Relaxed structures: BaTiO3

Biaxial strain was applied to BaTiO3 in the (001) plane. Positive strain is tensile. The atoms and the rest of the lattice relaxed, so that the only stress is the imposed one.

BaTiO3 (Pm-3m), -1.6% biaxial strain in the (001) plane, relaxed in PBE (GPAW):
{"group": "P4/mmm", "cell": {"a": 3.965, "c": 4.079}, "sites": [["Ba", "1a", 0, 0, 0], ["O", "1c", 0.5, 0.5, 0], ["O", "2e", 0, 0.5, 0.5], ["Ti", "1d", 0.5, 0.5, 0.5]]}

BaTiO3 (Pm-3m), -1.6% biaxial strain in the (001) plane, relaxed in LDA (VASP):
{"group": "P4/mmm", "cell": {"a": 3.879, "c": 3.986}, "sites": [["Ba", "1a", 0, 0, 0], ["O", "1c", 0.5, 0.5, 0], ["O", "2e", 0, 0.5, 0.5], ["Ti", "1d", 0.5, 0.5, 0.5]]}

BaTiO3 (Pm-3m), -1.6% biaxial strain in the (001) plane, relaxed in revPBE (SIESTA):
{"group": "P4/mmm", "cell": {"a": 3.982, "c": 4.095}, "sites": [["Ba", "1a", 0, 0, 0], ["O", "1c", 0.5, 0.5, 0], ["O", "2e", 0, 0.5, 0.5], ["Ti", "1d", 0.5, 0.5, 0.5]]}

BaTiO3 (Pm-3m), -0.8% biaxial strain in the (001) plane, relaxed in PBE (GPAW):
{"group": "P4/mmm", "cell": {"a": 3.997, "c": 4.053}, "sites": [["Ba", "1a", 0, 0, 0], ["O", "1c", 0.5, 0.5, 0], ["O", "2e", 0, 0.5, 0.5], ["Ti", "1d", 0.5, 0.5, 0.5]]}

BaTiO3 (Pm-3m), -0.8% biaxial strain in the (001) plane, relaxed in LDA (VASP):
{"group": "P4/mmm", "cell": {"a": 3.91, "c": 3.964}, "sites": [["Ba", "1a", 0, 0, 0], ["O", "1c", 0.5, 0.5, 0], ["O", "2e", 0, 0.5, 0.5], ["Ti", "1d", 0.5, 0.5, 0.5]]}

BaTiO3 (Pm-3m), -0.8% biaxial strain in the (001) plane, relaxed in revPBE (SIESTA):
{"group": "P4/mmm", "cell": {"a": 4.015, "c": 4.071}, "sites": [["Ba", "1a", 0, 0, 0], ["O", "1c", 0.5, 0.5, 0], ["O", "2e", 0, 0.5, 0.5], ["Ti", "1d", 0.5, 0.5, 0.5]]}

BaTiO3 (Pm-3m), +0.8% biaxial strain in the (001) plane, relaxed in PBE (GPAW):
{"group": "P4/mmm", "cell": {"a": 4.062, "c": 4.007}, "sites": [["Ba", "1a", 0, 0, 0], ["O", "1c", 0.5, 0.5, 0], ["O", "2e", 0, 0.5, 0.5], ["Ti", "1d", 0.5, 0.5, 0.5]]}

BaTiO3 (Pm-3m), +0.8% biaxial strain in the (001) plane, relaxed in LDA (VASP):
{"group": "P4/mmm", "cell": {"a": 3.973, "c": 3.921}, "sites": [["Ba", "1a", 0, 0, 0], ["O", "1c", 0.5, 0.5, 0], ["O", "2e", 0, 0.5, 0.5], ["Ti", "1d", 0.5, 0.5, 0.5]]}

BaTiO3 (Pm-3m), +0.8% biaxial strain in the (001) plane, relaxed in revPBE (SIESTA):
{"group": "P4/mmm", "cell": {"a": 4.079, "c": 4.022}, "sites": [["Ba", "1a", 0, 0, 0], ["O", "1c", 0.5, 0.5, 0], ["O", "2e", 0, 0.5, 0.5], ["Ti", "1d", 0.5, 0.5, 0.5]]}

BaTiO3 (Pm-3m), +1.6% biaxial strain in the (001) plane, relaxed in PBE (GPAW):
{"group": "P4/mmm", "cell": {"a": 4.094, "c": 3.985}, "sites": [["Ba", "1a", 0, 0, 0], ["O", "1c", 0.5, 0.5, 0], ["O", "2e", 0, 0.5, 0.5], ["Ti", "1d", 0.5, 0.5, 0.5]]}

BaTiO3 (Pm-3m), +1.6% biaxial strain in the (001) plane, relaxed in LDA (VASP):
{"group": "P4/mmm", "cell": {"a": 4.005, "c": 3.901}, "sites": [["Ba", "1a", 0, 0, 0], ["O", "1c", 0.5, 0.5, 0], ["O", "2e", 0, 0.5, 0.5], ["Ti", "1d", 0.5, 0.5, 0.5]]}

BaTiO3 (Pm-3m), +1.6% biaxial strain in the (001) plane, relaxed in revPBE (SIESTA):
{"group": "P4/mmm", "cell": {"a": 4.112, "c": 4.0}, "sites": [["Ba", "1a", 0, 0, 0], ["O", "1c", 0.5, 0.5, 0], ["O", "2e", 0, 0.5, 0.5], ["Ti", "1d", 0.5, 0.5, 0.5]]}

BaTiO3 (Pm-3m), +1.6% biaxial strain in the (001) plane, other dimensions held, relaxed in PBE (GPAW):
{"group": "P4/mmm", "cell": {"a": 4.094, "c": 4.029}, "sites": [["Ba", "1a", 0, 0, 0], ["O", "1c", 0.5, 0.5, 0], ["O", "2e", 0, 0.5, 0.5], ["Ti", "1d", 0.5, 0.5, 0.5]]}

BaTiO3 (Pm-3m), +1.6% biaxial strain in the (001) plane, other dimensions held, relaxed in LDA (VASP):
{"group": "P4/mmm", "cell": {"a": 4.005, "c": 3.942}, "sites": [["Ba", "1a", 0, 0, 0], ["O", "1c", 0.5, 0.5, 0], ["O", "2e", 0, 0.5, 0.5], ["Ti", "1d", 0.5, 0.5, 0.5]]}

BaTiO3 (Pm-3m), +1.6% biaxial strain in the (001) plane, other dimensions held, relaxed in revPBE (SIESTA):
{"group": "P4/mmm", "cell": {"a": 4.112, "c": 4.047}, "sites": [["Ba", "1a", 0, 0, 0], ["O", "1c", 0.5, 0.5, 0], ["O", "2e", 0, 0.5, 0.5], ["Ti", "1d", 0.5, 0.5, 0.5]]}
